Relaxed structures: BaCeN2

Films of BaCeN2 with (11-20) faces were cut to different thicknesses. Each has the bulk's composition, and bare surfaces. The in-plane lattice was held at the bulk's, and all atoms relaxed.

BaCeN2 (P63/mmc), relaxed in HSE06:
{"group": "P6_3/mmc", "cell": {"a": 3.637, "c": 12.607}, "sites": [["Ba", "2c", "1/3", "2/3", 0.25], ["Ce", "2a", 0, 0, 0], ["N", "4f", "1/3", "2/3", 0.5959]]}

BaCeN2 (P63/mmc), relaxed in r2SCAN:
{"group": "P6_3/mmc", "cell": {"a": 3.669, "c": 12.651}, "sites": [["Ba", "2c", "1/3", "2/3", 0.25], ["Ce", "2a", 0, 0, 0], ["N", "4f", "1/3", "2/3", 0.5967]]}

The (11-20) surface of BaCeN2 (P63/mmc), 3.6 Å film, relaxed in HSE06:
16
Lattice="12.6078 0 0 0 6.2995 0 0 0 14.8209" pbc="T T F"
Ba 9.456 0.298 6.255
Ba 3.152 6.002 6.255
Ce 0 3.15 6.718
Ce 6.304 3.15 6.718
N 1.349 1.371 7.124
N 4.955 1.371 7.124
N 7.653 4.929 7.124
N 11.259 4.929 7.124
N 7.653 1.779 7.697
N 11.259 1.779 7.697
N 1.349 4.521 7.697
N 4.955 4.521 7.697
Ce 0 0 8.102
Ce 6.304 0 8.102
Ba 3.152 2.852 8.566
Ba 9.456 3.448 8.566

The (11-20) surface of BaCeN2 (P63/mmc), 3.6 Å film, relaxed in PBEsol (doubtful: this method may have relaxed the cell to another structure than the given one):
16
Lattice="12.4802 0 0 0 6.3078 0 0 0 14.8209" pbc="T T F"
Ba 9.36 0.018 6.249
Ba 3.12 6.29 6.249
Ce 0 3.154 6.666
Ce 6.24 3.154 6.666
N 1.374 1.567 7.392
N 4.866 1.567 7.392
N 7.614 1.587 7.429
N 11.106 1.587 7.429
N 1.374 4.72 7.429
N 4.866 4.72 7.429
N 7.614 4.741 7.392
N 11.106 4.741 7.392
Ce 0 0 8.155
Ce 6.24 0 8.155
Ba 3.12 3.136 8.572
Ba 9.36 3.171 8.572

The (11-20) surface of BaCeN2 (P63/mmc), 3.6 Å film, relaxed in r2SCAN:
16
Lattice="12.6513 0 0 0 6.3551 0 0 0 14.8209" pbc="T T F"
Ba 9.489 0.272 6.243
Ba 3.163 6.083 6.243
Ce 0 3.178 6.697
Ce 6.326 3.178 6.697
N 1.363 1.41 7.14
N 4.963 1.41 7.14
N 7.688 4.945 7.14
N 11.289 4.945 7.14
N 7.688 1.768 7.681
N 11.289 1.768 7.681
N 1.363 4.587 7.681
N 4.963 4.587 7.681
Ce 0 0 8.124
Ce 6.326 0 8.124
Ba 3.163 2.906 8.578
Ba 9.489 3.449 8.578

The (11-20) surface of BaCeN2 (P63/mmc), 5.5 Å film, relaxed in HSE06:
24
Lattice="12.6078 0 0 0 6.2995 0 0 0 16.6417" pbc="T T F"
Ba 9.456 0.017 5.864
Ba 3.152 6.282 5.864
N 1.255 1.404 6.63
N 5.049 1.404 6.63
Ce 0 3.15 6.626
Ce 6.304 3.15 6.626
N 7.559 4.895 6.63
N 11.353 4.895 6.63
Ce 0 0 8.321
Ce 6.304 0 8.321
N 7.366 1.994 8.321
N 11.546 1.994 8.321
Ba 3.152 2.612 8.321
Ba 9.456 3.688 8.321
N 1.062 4.306 8.321
N 5.242 4.306 8.321
N 1.255 1.404 10.011
N 5.049 1.404 10.011
Ce 0 3.15 10.016
Ce 6.304 3.15 10.016
N 7.559 4.895 10.011
N 11.353 4.895 10.011
Ba 9.456 0.017 10.777
Ba 3.152 6.282 10.777

The (11-20) surface of BaCeN2 (P63/mmc), 5.5 Å film, relaxed in PBEsol:
24
Lattice="12.4802 0 0 0 6.3078 0 0 0 16.6417" pbc="T T F"
Ba 9.36 0.09 5.903
Ba 3.12 6.218 5.903
Ce 0 3.154 6.625
Ce 6.24 3.154 6.625
N 1.253 1.344 6.684
N 4.987 1.344 6.684
N 7.493 4.964 6.684
N 11.227 4.964 6.684
Ce 0 0 8.321
Ce 6.24 0 8.321
N 7.274 2.082 8.321
N 11.447 2.082 8.321
Ba 3.12 2.56 8.321
Ba 9.36 3.748 8.321
N 1.033 4.225 8.321
N 5.207 4.225 8.321
N 1.253 1.344 9.958
N 4.987 1.344 9.958
Ce 0 3.154 10.016
Ce 6.24 3.154 10.016
N 7.493 4.964 9.958
N 11.227 4.964 9.958
Ba 9.36 0.09 10.738
Ba 3.12 6.218 10.738

The (11-20) surface of BaCeN2 (P63/mmc), 5.5 Å film, relaxed in r2SCAN:
24
Lattice="12.6513 0 0 0 6.3551 0 0 0 16.6417" pbc="T T F"
Ba 9.489 0.075 5.887
Ba 3.163 6.28 5.887
N 1.264 1.379 6.646
N 5.062 1.379 6.646
Ce 0 3.178 6.617
Ce 6.326 3.178 6.617
N 7.589 4.976 6.646
N 11.388 4.976 6.646
Ce 0 0 8.321
Ce 6.326 0 8.321
N 7.391 2.059 8.321
N 11.586 2.059 8.321
Ba 3.163 2.597 8.321
Ba 9.489 3.758 8.321
N 1.065 4.296 8.321
N 5.261 4.296 8.321
N 1.264 1.379 9.996
N 5.062 1.379 9.996
Ce 0 3.178 10.024
Ce 6.326 3.178 10.024
N 7.589 4.976 9.996
N 11.388 4.976 9.996
Ba 9.489 0.075 10.755
Ba 3.163 6.28 10.755

The (11-20) surface of BaCeN2 (P63/mmc), 7.3 Å film, relaxed in HSE06:
32
Lattice="12.6078 0 0 0 6.2995 0 0 0 18.4626" pbc="T T F"
Ba 9.456 0.361 6.073
Ba 3.152 5.939 6.073
Ce 0 3.15 6.653
Ce 6.304 3.15 6.653
N 1.337 1.279 6.868
N 4.967 1.279 6.868
N 7.641 5.021 6.868
N 11.271 5.021 6.868
N 7.548 1.926 7.899
N 11.363 1.926 7.899
N 1.245 4.374 7.899
N 5.059 4.374 7.899
Ce 0 0 8.085
Ce 6.304 0 8.085
Ba 3.152 2.503 8.444
Ba 9.456 3.797 8.444
Ba 9.456 0.647 10.018
Ba 3.152 5.653 10.018
Ce 0 3.15 10.377
Ce 6.304 3.15 10.377
N 1.245 1.224 10.564
N 5.059 1.224 10.564
N 7.548 5.076 10.564
N 11.363 5.076 10.564
N 7.641 1.871 11.595
N 11.271 1.871 11.595
N 1.337 4.429 11.595
N 4.967 4.429 11.595
Ce 0 0 11.809
Ce 6.304 0 11.809
Ba 3.152 2.789 12.389
Ba 9.456 3.51 12.389

The (11-20) surface of BaCeN2 (P63/mmc), 7.3 Å film, relaxed in PBEsol:
32
Lattice="12.4802 0 0 0 6.3078 0 0 0 18.4626" pbc="T T F"
Ba 9.36 0.382 6.149
Ba 3.12 5.926 6.149
Ce 0 3.154 6.62
Ce 6.24 3.154 6.62
N 1.341 1.309 6.952
N 4.899 1.309 6.952
N 7.581 4.999 6.952
N 11.139 4.999 6.952
N 7.504 1.895 7.856
N 11.217 1.895 7.856
N 1.264 4.413 7.856
N 4.977 4.413 7.856
Ce 0 0 8.16
Ce 6.24 0 8.16
Ba 3.12 2.549 8.482
Ba 9.36 3.759 8.482
Ba 9.36 0.605 9.981
Ba 3.12 5.703 9.981
Ce 0 3.154 10.302
Ce 6.24 3.154 10.302
N 1.264 1.259 10.607
N 4.977 1.259 10.607
N 7.504 5.049 10.607
N 11.217 5.049 10.607
N 7.581 1.845 11.511
N 11.139 1.845 11.511
N 1.341 4.463 11.511
N 4.899 4.463 11.511
Ce 0 0 11.842
Ce 6.24 0 11.842
Ba 3.12 2.772 12.314
Ba 9.36 3.536 12.314

The (11-20) surface of BaCeN2 (P63/mmc), 7.3 Å film, relaxed in r2SCAN:
32
Lattice="12.6513 0 0 0 6.3551 0 0 0 18.4626" pbc="T T F"
Ba 9.489 0.372 6.081
Ba 3.163 5.983 6.081
Ce 0 3.178 6.625
Ce 6.326 3.178 6.625
N 1.352 1.3 6.883
N 4.974 1.3 6.883
N 7.677 5.055 6.883
N 11.3 5.055 6.883
N 7.583 1.933 7.889
N 11.394 1.933 7.889
N 1.257 4.422 7.889
N 5.068 4.422 7.889
Ce 0 0 8.115
Ce 6.326 0 8.115
Ba 3.163 2.536 8.457
Ba 9.489 3.819 8.457
Ba 9.489 0.641 10.005
Ba 3.163 5.714 10.005
Ce 0 3.178 10.348
Ce 6.326 3.178 10.348
N 1.257 1.244 10.573
N 5.068 1.244 10.573
N 7.583 5.111 10.573
N 11.394 5.111 10.573
N 7.677 1.877 11.579
N 11.3 1.877 11.579
N 1.352 4.478 11.579
N 4.974 4.478 11.579
Ce 0 0 11.838
Ce 6.326 0 11.838
Ba 3.163 2.806 12.382
Ba 9.489 3.549 12.382

The (11-20) surface of BaCeN2 (P63/mmc), 9.1 Å film, relaxed in HSE06:
40
Lattice="12.6078 0 0 0 6.2995 0 0 0 20.2834" pbc="T T F"
Ba 9.456 0.072 5.794
Ba 3.152 6.228 5.794
N 1.299 1.343 6.708
N 5.005 1.343 6.708
Ce 0 3.15 6.694
Ce 6.304 3.15 6.694
N 7.603 4.957 6.708
N 11.309 4.957 6.708
Ce 0 0 8.286
Ce 6.304 0 8.286
N 7.433 2.065 8.276
N 11.479 2.065 8.276
N 1.129 4.234 8.276
N 5.175 4.234 8.276
Ba 3.152 2.37 8.354
Ba 9.456 3.93 8.354
Ba 9.456 0.858 10.142
N 1.152 1.081 10.142
N 5.152 1.081 10.142
Ce 0 3.15 10.142
Ce 6.304 3.15 10.142
N 7.456 5.218 10.142
N 11.455 5.218 10.142
Ba 3.152 5.442 10.142
Ba 3.152 2.37 11.93
Ba 9.456 3.93 11.93
Ce 0 0 11.997
Ce 6.304 0 11.997
N 7.433 2.065 12.007
N 11.479 2.065 12.007
N 1.129 4.234 12.007
N 5.175 4.234 12.007
N 1.299 1.343 13.575
N 5.005 1.343 13.575
Ce 0 3.15 13.589
Ce 6.304 3.15 13.589
N 7.603 4.957 13.575
N 11.309 4.957 13.575
Ba 9.456 0.072 14.489
Ba 3.152 6.228 14.489

The (11-20) surface of BaCeN2 (P63/mmc), 9.1 Å film, relaxed in PBEsol:
40
Lattice="12.4802 0 0 0 6.3078 0 0 0 20.2834" pbc="T T F"
Ba 9.36 0.13 5.853
Ba 3.12 6.178 5.853
Ce 0 3.154 6.672
Ce 6.24 3.154 6.672
N 1.313 1.323 6.758
N 4.927 1.323 6.758
N 7.553 4.985 6.758
N 11.167 4.985 6.758
Ce 0 0 8.289
Ce 6.24 0 8.289
N 7.353 2.093 8.263
N 11.368 2.093 8.263
N 1.112 4.215 8.263
N 5.128 4.215 8.263
Ba 3.12 2.362 8.388
Ba 9.36 3.946 8.388
Ba 9.36 0.884 10.142
N 1.148 1.056 10.142
N 5.092 1.056 10.142
Ce 0 3.154 10.142
Ce 6.24 3.154 10.142
N 7.388 5.251 10.142
N 11.332 5.251 10.142
Ba 3.12 5.424 10.142
Ba 3.12 2.362 11.895
Ba 9.36 3.946 11.895
Ce 0 0 11.995
Ce 6.24 0 11.995
N 7.353 2.093 12.021
N 11.368 2.093 12.021
N 1.112 4.215 12.021
N 5.128 4.215 12.021
N 1.313 1.323 13.526
N 4.927 1.323 13.526
N 7.553 4.985 13.526
N 11.167 4.985 13.526
Ce 0 3.154 13.611
Ce 6.24 3.154 13.611
Ba 9.36 0.13 14.431
Ba 3.12 6.178 14.431

The (11-20) surface of BaCeN2 (P63/mmc), 9.1 Å film, relaxed in r2SCAN:
40
Lattice="12.6513 0 0 0 6.3551 0 0 0 20.2834" pbc="T T F"
Ba 9.489 0.13 5.812
Ba 3.163 6.225 5.812
N 1.314 1.336 6.703
N 5.012 1.336 6.703
Ce 0 3.178 6.658
Ce 6.326 3.178 6.658
N 7.639 5.019 6.703
N 11.338 5.019 6.703
N 7.466 2.092 8.25
N 11.511 2.092 8.25
N 1.14 4.263 8.25
N 5.185 4.263 8.25
Ce 0 0 8.267
Ce 6.326 0 8.267
Ba 3.163 2.383 8.348
Ba 9.489 3.972 8.348
Ba 9.489 0.872 10.142
N 1.165 1.088 10.142
N 5.161 1.088 10.142
Ce 0 3.178 10.142
Ce 6.326 3.178 10.142
N 7.491 5.267 10.142
N 11.486 5.267 10.142
Ba 3.163 5.483 10.142
Ba 3.163 2.383 11.936
Ba 9.489 3.972 11.936
Ce 0 0 12.017
Ce 6.326 0 12.017
N 7.466 2.092 12.034
N 11.511 2.092 12.034
N 1.14 4.263 12.034
N 5.185 4.263 12.034
N 1.314 1.336 13.581
N 5.012 1.336 13.581
Ce 0 3.178 13.625
Ce 6.326 3.178 13.625
N 7.639 5.019 13.581
N 11.338 5.019 13.581
Ba 9.489 0.13 14.471
Ba 3.163 6.225 14.471
